Rb2NaGdF6 (I4/m)

The starting structure is that of Rb2NaHoF6 (I4/m), with Ho replaced by Gd.

VASP relaxed the atoms and the lattice in PBE+U, with PBE PAW potentials (F, Na_pv, Rb_sv, Gd), a 520 eV cutoff, Gaussian smearing of 0.05 eV, U = 6 eV on Gd f and 5×5×5 k-points along the computed cell's own vectors. The spins are collinear and spin–orbit coupling is left out, so no moment has an orbital part. An atom's moment is the part within a sphere round it, so the atoms' moments needn't add up to the cell's. In a test, a search of spin orders like the one below ended with antiparallel spins for three in four known antiferromagnets, and with parallel ones for seven in eight ferromagnets.

Computing times, on virtual CPUs of a shared Intel Xeon server
Method | k-points | Work | Runs | Total CPU time
PBE+U (VASP) | 5×5×5 | 1 cell of 10 atoms, relaxed | 6 | 7.9 h
A total includes any relaxation, mostly from another method's geometry, and further runs for band edges, spin states, other properties or references, whose cells and meshes can differ.

The PBE+U formation energy is against the pure elements, each relaxed by the same method. It includes the fitted corrections of Wang et al. (2021) that the Materials Project uses: −0.462 eV for each F. In a test on known compounds, such values lay typically 0.05 eV per atom from measured enthalpies, and over 0.18 in one case of ten. It doesn't show whether the crystal is stable against other compounds.

The crystal is tetragonal (I4/m). Its 10-atom cell in fractional coordinates:
a, b, c = 6.433, 6.433, 6.433 Å; α, β, γ = 120.52°, 120.52°, 89.09°
F 0.2564 0.2564 0
F 0.7436 0.7436 0
F 0.2123 0.301 0.5133
F 0.699 0.2123 0.9113
F 0.7877 0.699 0.4867
F 0.301 0.7877 0.0887
Na 0 0 0
Rb 0.75 0.25 0.5
Rb 0.25 0.75 0.5
Gd 0.5 0.5 0

Spin moments in μB, in the same order of atoms:
PBE+U: −0.01 −0.01 −0.01 −0.01 −0.01 −0.01 0.00 0.00 0.00 6.83

Property | Method and value
Net spin moment of the 10-atom cell | PBE+U gives 7.00 μB
Formation energy | PBE+U gives −3.562 eV/atom
Volume | PBE+U gives 18.68 Å³ per atom

In PBE+U the state given has parallel spins, and a gap at the computed k-points. Its spins started with sizes of 7 μB on Gd. The crystal was first relaxed from a start with parallel spins, and two other patterns of signs were then tried at that geometry. The first state is the one given. The nearest other had antiparallel spins that cancel, and lay within 1 meV per atom of Gd of it, above or below. So small a difference leaves the true order open. The relaxation kept the symmetry of the atoms and their starting spins. Any distortions of under 0.02 Å were then averaged out.